Relaxed structures: PbSnSTe

One point defect at a time was put into PbSnSTe: Sn vacancy; Te-on-Sn antisite. The perfect cell has 28 atoms. Its lattice was held, and the atoms relaxed.

A neutral Te-on-Sn antisite in PbSnSTe (R3m), 28-atom cell, relaxed in PBE:
28
Lattice="-6.5796 1.2662 7.2009 2.1932 -6.3312 7.2009 4.3864 5.065 7.2009" pbc="T T T"
Pb 0.081 0.054 0.479
Te 0.106 -0.158 5.255
Pb 0.045 -2.544 7.396
Pb 2.182 1.284 7.398
Pb -2.297 1.404 7.418
S 0.099 2.442 9
S -0.12 -5.146 9.13
S -2.402 -1.364 9.065
S 2.21 -1.385 9.091
S 4.371 2.289 9.154
Te -4.48 -0.035 10.603
Sn 0.009 0.075 10.562
Sn -2.284 3.932 10.582
Sn -2.232 -3.779 10.66
Sn 2.236 -3.642 10.686
Sn 4.402 0.061 10.721
Sn 2.073 3.867 10.659
Te -2.371 1.237 12.146
Te 0.021 -2.552 12.506
Te 2.118 1.204 12.534
Te 4.423 -2.602 12.628
Te -0.002 5.039 12.609
Te -4.417 -2.775 12.823
Pb 2.163 -1.212 14.624
Pb -2.194 -1.089 14.551
Pb -0.017 2.557 14.669
S -2.009 -3.404 16.035
S 0.045 0.065 16.266
